Relaxed structures: Pb5STe4

A uniaxial stress strained Pb5STe4 along [100]. Positive strain is tensile. Indices refer to the conventional cell of the ordered crystal (I4/mmm). On the cubic axes of the simpler crystal in which S and Te aren't told apart, [100] is of the type <110>. The atoms and the rest of the lattice relaxed, so that the only stress is the imposed one.

Pb5STe4 (I4/mmm), -1.5% uniaxial strain along [100], relaxed in PBE (Quantum ESPRESSO):
{"group": "Immm", "cell": {"a": 4.51, "b": 4.619, "c": 32.253}, "sites": [["Pb", "2a", 0, 0, 0], ["Pb", "4i", 0, 0, 0.202], ["Pb", "4i", 0, 0, 0.4077], ["S", "2c", 0, 0, 0.5], ["Te", "4i", 0, 0, 0.0994], ["Te", "4i", 0, 0, 0.3027]]}

Pb5STe4 (I4/mmm), +1.5% uniaxial strain along [100], relaxed in PBE (Quantum ESPRESSO):
{"group": "Immm", "cell": {"a": 4.54, "b": 4.647, "c": 32.22}, "sites": [["Pb", "2a", 0, 0, 0], ["Pb", "4i", 0, 0, 0.2018], ["Pb", "4i", 0, 0, 0.4077], ["S", "2c", 0, 0, 0.5], ["Te", "4i", 0, 0, 0.0994], ["Te", "4i", 0, 0, 0.3027]]}

Pb5STe4 (I4/mmm), +3% uniaxial strain along [100], relaxed in PBE (Quantum ESPRESSO):
{"group": "Immm", "cell": {"a": 4.503, "b": 4.716, "c": 32.199}, "sites": [["Pb", "2a", 0, 0, 0], ["Pb", "4i", 0, 0, 0.2018], ["Pb", "4i", 0, 0, 0.4077], ["S", "2c", 0, 0, 0.5], ["Te", "4i", 0, 0, 0.0993], ["Te", "4i", 0, 0, 0.3026]]}

Pb5STe4 (I4/mmm), +3% uniaxial strain along [100], other dimensions held, relaxed in PBE (Quantum ESPRESSO):
{"group": "Immm", "cell": {"a": 4.579, "b": 4.716, "c": 32.238}, "sites": [["Pb", "2a", 0, 0, 0], ["Pb", "4i", 0, 0, 0.2017], ["Pb", "4i", 0, 0, 0.4077], ["S", "2c", 0, 0, 0.5], ["Te", "4i", 0, 0, 0.0992], ["Te", "4i", 0, 0, 0.3025]]}
